Relaxed structures: GeSi5N8

Biaxial strain was applied to GeSi5N8 in the (010) plane. Positive strain is tensile. Indices refer to the conventional cell of the ordered crystal (Pm). On the hexagonal axes of the simpler crystal in which Si and Ge aren't told apart, (010) is of the type {0001}. The atoms and the rest of the lattice relaxed, so that the only stress is the imposed one.

GeSi5N8 (Pm), -0.8% biaxial strain in the (010) plane, relaxed in LDA (VASP):
{"group": "Pm", "cell": {"a": 7.579, "b": 2.935, "c": 7.601, "beta": 119.79}, "sites": [["Ge", "1b", 0.767, 0.5, 0.1707], ["N", "1a", 0.3277, 0, 0.2988], ["N", "1a", 0.3335, 0, 0.6682], ["N", "1a", 0.6983, 0, 0.0167], ["N", "1a", 0.9709, 0, 0.6729], ["N", "1b", 0.0399, 0.5, 0.341], ["N", "1b", 0.3014, 0.5, 0.9715], ["N", "1b", 0.6631, 0.5, 0.3391], ["N", "1b", 0.6655, 0.5, 0.694], ["Si", "1a", 0.1771, 0, 0.4103], ["Si", "1a", 0.2337, 0, 0.8284], ["Si", "1a", 0.5906, 0, 0.7594], ["Si", "1b", 0.4033, 0.5, 0.2331], ["Si", "1b", 0.8279, 0.5, 0.596]]}

GeSi5N8 (Pm), -1.6% biaxial strain in the (010) plane, relaxed in LDA (VASP):
{"group": "Pm", "cell": {"a": 7.517, "b": 2.947, "c": 7.54, "beta": 119.79}, "sites": [["Ge", "1b", 0.7661, 0.5, 0.1691], ["N", "1a", 0.3271, 0, 0.2985], ["N", "1a", 0.3336, 0, 0.6684], ["N", "1a", 0.6996, 0, 0.0164], ["N", "1a", 0.9709, 0, 0.6735], ["N", "1b", 0.0398, 0.5, 0.3416], ["N", "1b", 0.3015, 0.5, 0.9717], ["N", "1b", 0.6631, 0.5, 0.3389], ["N", "1b", 0.6652, 0.5, 0.6935], ["Si", "1a", 0.1756, 0, 0.4101], ["Si", "1a", 0.2345, 0, 0.8299], ["Si", "1a", 0.591, 0, 0.758], ["Si", "1b", 0.4027, 0.5, 0.234], ["Si", "1b", 0.8293, 0.5, 0.5963]]}

GeSi5N8 (Pm), -2.4% biaxial strain in the (010) plane, relaxed in LDA (VASP):
{"group": "Pm", "cell": {"a": 7.456, "b": 2.96, "c": 7.479, "beta": 119.79}, "sites": [["Ge", "1b", 0.7652, 0.5, 0.1672], ["N", "1a", 0.3263, 0, 0.2981], ["N", "1a", 0.3336, 0, 0.6689], ["N", "1a", 0.7015, 0, 0.0162], ["N", "1a", 0.9709, 0, 0.6742], ["N", "1b", 0.0396, 0.5, 0.3425], ["N", "1b", 0.3014, 0.5, 0.972], ["N", "1b", 0.6631, 0.5, 0.3385], ["N", "1b", 0.6648, 0.5, 0.6927], ["Si", "1a", 0.1741, 0, 0.41], ["Si", "1a", 0.2353, 0, 0.8315], ["Si", "1a", 0.5914, 0, 0.7566], ["Si", "1b", 0.402, 0.5, 0.235], ["Si", "1b", 0.8307, 0.5, 0.5966]]}

GeSi5N8 (Pm), -2.4% biaxial strain in the (010) plane, other dimensions held, relaxed in LDA (VASP):
{"group": "Pm", "cell": {"a": 7.456, "b": 2.925, "c": 7.479, "beta": 119.79}, "sites": [["Ge", "1b", 0.7643, 0.5, 0.1671], ["N", "1a", 0.3258, 0, 0.2991], ["N", "1a", 0.3336, 0, 0.6689], ["N", "1a", 0.7006, 0, 0.0146], ["N", "1a", 0.9725, 0, 0.6748], ["N", "1b", 0.0378, 0.5, 0.3428], ["N", "1b", 0.3033, 0.5, 0.9735], ["N", "1b", 0.6631, 0.5, 0.3386], ["N", "1b", 0.6645, 0.5, 0.6907], ["Si", "1a", 0.1737, 0, 0.4106], ["Si", "1a", 0.2363, 0, 0.8318], ["Si", "1a", 0.5908, 0, 0.7556], ["Si", "1b", 0.4026, 0.5, 0.2358], ["Si", "1b", 0.8311, 0.5, 0.5961]]}
